Computed properties of SnGeTiO6 (P312)

This crystal was modelled from SnGeSiO6 (P312) by replacing Si by Ti.

How was it computed?
Structure relaxed by HSE06 in our DFT code. Relaxed separately: r2SCAN (our DFT code) and the machine-learned potential MACE-MPA-0+D3(BJ).

Computing times, on virtual CPUs of a shared AMD EPYC server
Method | k-points | One run
HSE06 (our DFT code) | 6×6×6 | 78 s on 2 CPUs
r2SCAN (our DFT code) | 6×6×6 | 28 s on 1 CPU
LAK (VASP) | 6×6×6 | not given
revPBE0 (our DFT code) | 4×4×4 | 56 s on 1 CPU
G0W0@PBEsol (VASP) | 4×4×4 | not given
evGW0@r2SCAN (VASP) | 4×4×3 | not given
MACE-MPA-0+D3(BJ) | n/a | under 1 s on 1 CPU
PBEsol+DMFT (w2dynamics) | 10×10×10 | not given
One run is the wall time to compute the 9-atom cell from scratch, at fixed geometry with those k-points, plus any analysis of its bands, orbitals and charges, which differs between methods. Semilocal runs correct the energies, forces and stresses of revPBE0 (our DFT code) for a coarse k-mesh, and a single run's time leaves them out. DMFT's k-points and times are for primitive cells, which can have fewer atoms, and one run covers its bands and all the iterations of its loop.

Where are the atoms?
The crystal is trigonal (P312). Its primitive cell in JSON:
{"lattice_angstrom": [[-2.4673, 4.2734, 0.0], [-2.4673, -4.2734, 0.0], [0.0, 0.0, 4.4349]], "species": ["O", "O", "O", "O", "O", "O", "Ti", "Ge", "Sn"], "fractional": [[0.3438, 0.9922, 0.7327], [0.0078, 0.3516, 0.7327], [0.6484, 0.6562, 0.7327], [0.0078, 0.6562, 0.2673], [0.6484, 0.9922, 0.2673], [0.3438, 0.3516, 0.2673], [0.6667, 0.3333, 0.5], [0.3333, 0.6667, 0.5], [0.0, 0.0, 0.0]]}

Ti has 6 O at 1.94 Å; Sn has 6 O at 2.09 Å; Ge has 6 O at 1.89 Å.

What is known of its stability?
At 0 K, HSE06 finds no imaginary vibration at the zone centre.

What does the calculation predict?
Property | HSE06 | r2SCAN | MACE-MPA-0+D3(BJ)
Band gap (eV) | 4.17 | 2.94 | n/a
Formation energy (eV/atom) | −2.128 | −2.275 | −2.289
Volume per atom (Å³) | 10.39 | 10.46 | 10.65
Bulk modulus (GPa) | n/a | n/a | 194
Harmonic-mean electron mass (m_e) | n/a | 0.963 | n/a
Harmonic-mean hole mass (m_e) | n/a | 1.73 | n/a

In HSE06 the gap is indirect. The self-consistent evGW0@r2SCAN in the program VASP gives a band gap of 4.64 eV. Dynamical mean-field theory (PBEsol+DMFT in w2dynamics; U = 4.6 eV and J = 0.57 eV on Ti d; a static U of 8 eV on O p) describes the paramagnet at 600 K. Such results depend on U and J, and a gap is typically 0.6 eV off. The paramagnet is an insulator, whose states are 1% Ti d just below the gap and 84% just above. It has a gap of about 4.2 eV and no large unscreened d moment.